Relaxed structures: W2AlN

One point defect at a time was put into W2AlN: Al vacancy; W-on-Al antisite; W vacancy. The perfect cell has 32 atoms. Its lattice was held, and the atoms relaxed.

A neutral Al vacancy in W2AlN (P63/mmc), 32-atom cell, relaxed in PBEsol:
{"group": "P-6m2", "cell": {"a": 5.624, "c": 14.771}, "sites": [["Al", "1e", "2/3", "1/3", 0], ["Al", "3j", 0.1666, 0.3331, 0], ["Al", "3k", 0.0001, 0.5, 0.5], ["N", "2h", "1/3", "2/3", 0.2517], ["N", "6n", 0.3346, 0.1673, 0.2511], ["W", "2g", 0, 0, 0.1538], ["W", "2i", "2/3", "1/3", 0.3491], ["W", "6n", 0.1676, 0.3352, 0.3477], ["W", "6n", 0.5002, 0.0004, 0.1536]]}

A neutral W-on-Al antisite in W2AlN (P63/mmc), 32-atom cell, relaxed in PBEsol:
{"group": "P-6m2", "cell": {"a": 5.624, "c": 14.771}, "sites": [["Al", "1e", "2/3", "1/3", 0], ["Al", "3j", 0.1657, 0.3314, 0], ["Al", "3k", 0.501, 0.002, 0.5], ["N", "2h", "1/3", "2/3", 0.2482], ["N", "6n", 0.3383, 0.1692, 0.2481], ["W", "1b", 0, 0, 0.5], ["W", "2g", 0, 0, 0.1526], ["W", "2i", "2/3", "1/3", 0.3451], ["W", "6n", 0.0004, 0.5002, 0.1518], ["W", "6n", 0.1622, 0.3243, 0.3448]]}

A neutral W vacancy in W2AlN (P63/mmc), 32-atom cell, relaxed in PBEsol:
{"group": "P3m1", "cell": {"a": 5.624, "c": 14.771}, "sites": [["Al", "1a", 0, 0, 0.754], ["Al", "1c", "2/3", "1/3", 0.2463], ["Al", "3d", 0.0036, 0.5018, 0.7525], ["Al", "3d", 0.166, 0.332, 0.2447], ["N", "1b", "1/3", "2/3", 0.0044], ["N", "1b", "1/3", "2/3", 0.4996], ["N", "3d", 0.3343, 0.1671, 0.4985], ["N", "3d", 0.3456, 0.1728, 0.9995], ["W", "1a", 0, 0, 0.3985], ["W", "1c", "2/3", "1/3", 0.5977], ["W", "1c", "2/3", "1/3", 0.9018], ["W", "3d", 0.001, 0.5005, 0.4015], ["W", "3d", 0.165, 0.3301, 0.9094], ["W", "3d", 0.1667, 0.3334, 0.597], ["W", "3d", 0.5032, 0.0064, 0.097]]}
